Relaxed structures: Si3N4

Biaxial strain was applied to Si3N4 in the (110) plane. Positive strain is tensile. The atoms and the rest of the lattice relaxed, so that the only stress is the imposed one.

Si3N4 (I-43d), -1.5% biaxial strain in the (110) plane, relaxed in PBEsol (Quantum ESPRESSO):
{"group": "Fdd2", "cell": {"a": 8.995, "b": 9.211, "c": 6.36}, "sites": [["N", "16b", 0.0945, 0.3749, 0.0293], ["N", "16b", 0.1245, 0.3454, 0.4705], ["Si", "8a", 0, 0, 0.3743], ["Si", "16b", 0.0633, 0.1889, 0.0006]]}

Si3N4 (I-43d), -3% biaxial strain in the (110) plane, relaxed in PBEsol (Quantum ESPRESSO):
{"group": "Fdd2", "cell": {"a": 8.858, "b": 9.29, "c": 6.264}, "sites": [["N", "16b", 0.095, 0.1252, 0.7223], ["N", "16b", 0.124, 0.1535, 0.2781], ["Si", "8a", 0, 0, 0.8767], ["Si", "16b", 0.0644, 0.3095, 0.7487]]}

Si3N4 (I-43d), -4.5% biaxial strain in the (110) plane, relaxed in PBEsol (Quantum ESPRESSO):
{"group": "Fdd2", "cell": {"a": 8.721, "b": 9.37, "c": 6.167}, "sites": [["N", "16b", 0.0956, 0.1252, 0.2241], ["N", "16b", 0.1232, 0.1524, 0.7766], ["Si", "8a", 0, 0, 0.3779], ["Si", "16b", 0.0658, 0.3078, 0.2478]]}

Si3N4 (I-43d), -4.5% biaxial strain in the (110) plane, other dimensions held, relaxed in PBEsol (Quantum ESPRESSO):
{"group": "Fdd2", "cell": {"a": 8.721, "b": 9.132, "c": 6.167}, "sites": [["N", "16b", 0.0983, 0.1252, 0.2256], ["N", "16b", 0.1238, 0.1502, 0.7747], ["Si", "8a", 0, 0, 0.3771], ["Si", "16b", 0.0646, 0.3093, 0.2486]]}
